Relaxed structures: La2Sn2O7

In La2Sn2O7, one La atom in 8 was replaced by Pr or Nd. All runs used one cell of 44 atoms, in which the atoms and the lattice relaxed.

La2Sn2O7 (Fd-3m), relaxed in PBEsol:
{"group": "Fd-3m", "origin": 2, "cell": {"a": 10.696}, "sites": [["La", "16c", 0, 0, 0], ["O", "8a", 0.125, 0.125, 0.125], ["O", "48f", 0.0819, 0.375, 0.875], ["Sn", "16d", 0, 0, 0.5]]}

Pr substituting for La in La2Sn2O7 (Fd-3m), 1 in 8, spin-polarized, relaxed in PBEsol:
{"group": "P2/m", "cell": {"a": 7.553, "b": 7.553, "c": 10.681, "beta": 90.06}, "sites": [["La", "1b", 0, 0.5, 0], ["La", "1e", 0.5, 0.5, 0], ["La", "1g", 0.5, 0, 0.5], ["La", "4o", 0.2485, 0.2497, 0.7491], ["O", "2m", 0.245, 0, 0.6217], ["O", "2m", 0.2488, 0, 0.3332], ["O", "2m", 0.2498, 0, 0.9175], ["O", "2n", 0.2497, 0.5, 0.1687], ["O", "2n", 0.2497, 0.5, 0.8743], ["O", "2n", 0.2498, 0.5, 0.5819], ["O", "4o", 0.0432, 0.2071, 0.125], ["O", "4o", 0.0433, 0.2913, 0.376], ["O", "4o", 0.457, 0.2067, 0.1253], ["O", "4o", 0.458, 0.2927, 0.375], ["Pr", "1c", 0, 0, 0.5], ["Sn", "1a", 0, 0, 0], ["Sn", "1d", 0.5, 0, 0], ["Sn", "1f", 0, 0.5, 0.5], ["Sn", "1h", 0.5, 0.5, 0.5], ["Sn", "4o", 0.2501, 0.2495, 0.2505]]}

Nd substituting for La in La2Sn2O7 (Fd-3m), 1 in 8, spin-polarized, relaxed in PBEsol:
{"group": "P2/m", "cell": {"a": 7.55, "b": 7.55, "c": 10.678, "beta": 90.01}, "sites": [["La", "1a", 0, 0, 0], ["La", "1f", 0, 0.5, 0.5], ["La", "1h", 0.5, 0.5, 0.5], ["La", "4o", 0.2516, 0.2495, 0.7511], ["Nd", "1d", 0.5, 0, 0], ["O", "2m", 0.2501, 0, 0.5826], ["O", "2m", 0.2525, 0, 0.1661], ["O", "2m", 0.2556, 0, 0.8785], ["O", "2n", 0.2501, 0.5, 0.9181], ["O", "2n", 0.2501, 0.5, 0.6257], ["O", "2n", 0.2506, 0.5, 0.3309], ["O", "4o", 0.0423, 0.2925, 0.1249], ["O", "4o", 0.0433, 0.2066, 0.3746], ["O", "4o", 0.4568, 0.2071, 0.3749], ["O", "4o", 0.4573, 0.2909, 0.1237], ["Sn", "1b", 0, 0.5, 0], ["Sn", "1c", 0, 0, 0.5], ["Sn", "1e", 0.5, 0.5, 0], ["Sn", "1g", 0.5, 0, 0.5], ["Sn", "4o", 0.2503, 0.2494, 0.2493]]}

Nd substituting for La in La2Sn2O7 (Fd-3m), 1 in 8, spin-polarized, relaxed in r2SCAN:
{"group": "P2/m", "cell": {"a": 7.574, "b": 7.574, "c": 10.711, "beta": 90.0}, "sites": [["La", "1b", 0, 0.5, 0], ["La", "1c", 0, 0, 0.5], ["La", "1e", 0.5, 0.5, 0], ["La", "4o", 0.2514, 0.2495, 0.749], ["Nd", "1g", 0.5, 0, 0.5], ["O", "2m", 0.2501, 0, 0.9195], ["O", "2m", 0.2519, 0, 0.3319], ["O", "2m", 0.2554, 0, 0.6217], ["O", "2n", 0.2501, 0.5, 0.5796], ["O", "2n", 0.2501, 0.5, 0.8743], ["O", "2n", 0.2506, 0.5, 0.1711], ["O", "4o", 0.0445, 0.2947, 0.3751], ["O", "4o", 0.0455, 0.2045, 0.1253], ["O", "4o", 0.4547, 0.2049, 0.125], ["O", "4o", 0.4557, 0.2932, 0.3759], ["Sn", "1a", 0, 0, 0], ["Sn", "1d", 0.5, 0, 0], ["Sn", "1f", 0, 0.5, 0.5], ["Sn", "1h", 0.5, 0.5, 0.5], ["Sn", "4o", 0.2503, 0.2495, 0.2507]]}
